PtZnSn8 (C222)

This crystal was modelled from NiZnSn8 (C222; itself made from AuSn4 by substitution) by replacing Ni by Pt.

Method
Structure relaxed by PBE in a DFT program. Relaxed separately: the machine-learned potential PET-OMat-S and r2SCAN.

Computing times, on virtual CPUs of a shared Intel Xeon (Granite Rapids) server
Method | k-points | One run
PBE | 6×6×5 | 3.1 min on 1 CPU
r2SCAN | 6×6×5 | 2.5 min on 2 CPUs
PET-OMat-S | n/a | under 1 s on 1 CPU
One run is the wall time to compute the 10-atom cell from scratch, at fixed geometry with those k-points, plus any analysis of its bands, orbitals and charges, which differs between methods.

The density of states is a broadened average over interpolated bands, and can be 20% or more from the value at the Fermi level itself.

Structure
The crystal is orthorhombic (C222). Its primitive cell in fractional coordinates:
a, b, c = 6.795, 6.795, 6.554 Å; α, β, γ = 90°, 90°, 122.4°
Pt 0 0 0
Zn 0.5 0.5 0.5
Sn 0.4544 0.2004 0.8349
Sn 0.5456 0.7996 0.8349
Sn 0.9676 0.7093 0.6745
Sn 0.7996 0.5456 0.1651
Sn 0.7093 0.9676 0.3255
Sn 0.2004 0.4544 0.1651
Sn 0.2907 0.0324 0.3255
Sn 0.0324 0.2907 0.6745

Properties
Formation energy (eV/atom): PBE gives −0.096, PET-OMat-S gives −0.116, r2SCAN gives −0.013
Volume per atom (Å³): PBE gives 25.55, PET-OMat-S gives 25.61, r2SCAN gives 24.74
Bulk modulus (GPa): PET-OMat-S gives 46
Density of states at E_F (states/eV per atom): PBE gives 0.48, r2SCAN gives 0.40

It has no band gap in PBE.

Stability
At 0 K, PET-OMat-S finds no imaginary vibration in a supercell of 80 atoms.